Relaxed structures: Pb2Sn2SeTe3

Films of Pb2Sn2SeTe3 with (100) faces were cut to different thicknesses. Each has the bulk's composition, and bare surfaces. Indices refer to the conventional cell of the ordered crystal (C2/m). The in-plane lattice was held at the bulk's, and all atoms relaxed.

The (100) surface of Pb2Sn2SeTe3 (C2/m), 7.3 Å film, relaxed in r2SCAN:
8
Lattice="4.5037 0 0 0 7.7846 0 0 0 19.962" pbc="T T F"
Te 2.252 6.648 6.563
Pb 2.252 4.113 7.989
Sn 0 0.028 8.322
Se 2.252 1.297 9.981
Te 0 5.19 9.981
Sn 0 2.566 11.64
Pb 2.252 6.267 11.973
Te 2.252 3.731 13.399

The (100) surface of Pb2Sn2SeTe3 (C2/m), 7.3 Å film, relaxed in PBEsol:
8
Lattice="4.4428 0 0 0 7.6774 0 0 0 19.962" pbc="T T F"
Te 2.221 6.528 6.621
Pb 2.221 3.962 8.054
Sn 0 0.017 8.319
Se 2.221 1.279 9.981
Te 0 5.118 9.981
Sn 0 2.542 11.643
Pb 2.221 6.274 11.908
Te 2.221 3.708 13.341

The (100) surface of Pb2Sn2SeTe3 (C2/m), 14.5 Å film, relaxed in r2SCAN:
16
Lattice="4.5037 0 0 0 7.7846 0 0 0 27.2174" pbc="T T F"
Te 2.252 6.452 6.179
Sn 0 7.536 7.796
Pb 2.252 3.984 7.974
Te 0 5.148 9.699
Se 2.252 1.294 10.037
Sn 0 2.279 11.482
Pb 2.252 6.73 11.857
Te 2.252 3.829 13.553
Te 0 0.063 13.664
Pb 0 4.946 15.36
Sn 2.252 1.613 15.735
Se 0 2.598 17.18
Te 2.252 6.528 17.519
Pb 0 7.693 19.243
Sn 2.252 4.141 19.421
Te 0 5.225 21.038

The (100) surface of Pb2Sn2SeTe3 (C2/m), 14.5 Å film, relaxed in PBEsol:
16
Lattice="4.4428 0 0 0 7.6774 0 0 0 27.2174" pbc="T T F"
Te 2.221 6.446 6.405
Pb 2.221 3.997 8.148
Sn 0 7.502 8.067
Te 0 5.093 9.937
Se 2.221 1.262 10.034
Sn 0 2.251 11.526
Pb 2.221 6.656 11.922
Te 2.221 3.748 13.442
Te 0 0.091 13.775
Pb 0 4.859 15.295
Sn 2.221 1.587 15.691
Se 0 2.577 17.183
Te 2.221 6.422 17.28
Pb 0 7.518 19.07
Sn 2.221 4.014 19.15
Te 0 5.07 20.812

The (100) surface of Pb2Sn2SeTe3 (C2/m), 21.8 Å film, relaxed in r2SCAN:
24
Lattice="4.5037 0 0 0 7.7846 0 0 0 34.4728" pbc="T T F"
Te 2.252 6.494 6.228
Sn 0 7.599 7.86
Pb 2.252 4.019 7.955
Te 0 5.169 9.711
Se 2.252 1.261 10.045
Sn 0 2.352 11.516
Pb 2.252 6.698 11.78
Te 2.252 3.795 13.469
Te 0 0.078 13.668
Pb 0 5.059 15.366
Sn 2.252 1.439 15.541
Se 0 2.595 17.236
Te 2.252 6.487 17.236
Sn 2.252 3.75 18.931
Pb 0 0.13 19.107
Te 0 5.111 20.805
Te 2.252 1.394 21.003
Pb 2.252 6.276 22.693
Sn 0 2.838 22.957
Se 2.252 3.928 24.428
Te 0 0.021 24.762
Pb 2.252 1.17 26.518
Sn 0 5.374 26.612
Te 2.252 6.48 28.244

The (100) surface of Pb2Sn2SeTe3 (C2/m), 21.8 Å film, relaxed in PBEsol:
24
Lattice="4.4428 0 0 0 7.6774 0 0 0 34.4728" pbc="T T F"
Te 2.221 6.46 6.445
Pb 2.221 3.99 8.119
Sn 0 7.546 8.109
Te 0 5.093 9.92
Se 2.221 1.241 10.079
Sn 0 2.322 11.583
Pb 2.221 6.6 11.865
Te 2.221 3.734 13.471
Te 0 0.084 13.761
Pb 0 4.986 15.379
Sn 2.221 1.42 15.576
Se 0 2.559 17.236
Te 2.221 6.398 17.236
Sn 2.221 3.698 18.896
Pb 0 0.131 19.094
Te 0 5.034 20.711
Te 2.221 1.383 21.002
Pb 2.221 6.195 22.608
Sn 0 2.795 22.89
Se 2.221 3.877 24.394
Te 0 0.025 24.553
Pb 2.221 1.128 26.354
Sn 0 5.25 26.364
Te 2.221 6.335 28.028
